Relaxed structures: V2Ir3Cu3

In V2Ir3Cu3 at 15 GPa, every V atom was replaced by Cr or Mn. Each began in the structure of V2Ir3Cu3, and the atoms and the lattice relaxed at 15 GPa within its symmetry.

Cr2Ir3Cu3 (P-4m2), at 15 GPa, spin-polarized, relaxed in PBEsol (VASP):
{"group": "P-4m2", "cell": {"a": 3.624, "c": 7.314}, "sites": [["Cr", "1a", 0, 0, 0], ["Cr", "1d", 0, 0, 0.5], ["Cu", "1c", 0.5, 0.5, 0.5], ["Cu", "2g", 0, 0.5, 0.2564], ["Ir", "1b", 0.5, 0.5, 0], ["Ir", "2g", 0, 0.5, 0.7404]]}

Mn2Ir3Cu3 (P-4m2), at 15 GPa, spin-polarized, relaxed in PBEsol (VASP):
{"group": "P-4m2", "cell": {"a": 3.633, "c": 7.273}, "sites": [["Cu", "1c", 0.5, 0.5, 0.5], ["Cu", "2g", 0, 0.5, 0.2594], ["Ir", "1b", 0.5, 0.5, 0], ["Ir", "2g", 0, 0.5, 0.7432], ["Mn", "1a", 0, 0, 0], ["Mn", "1d", 0, 0, 0.5]]}
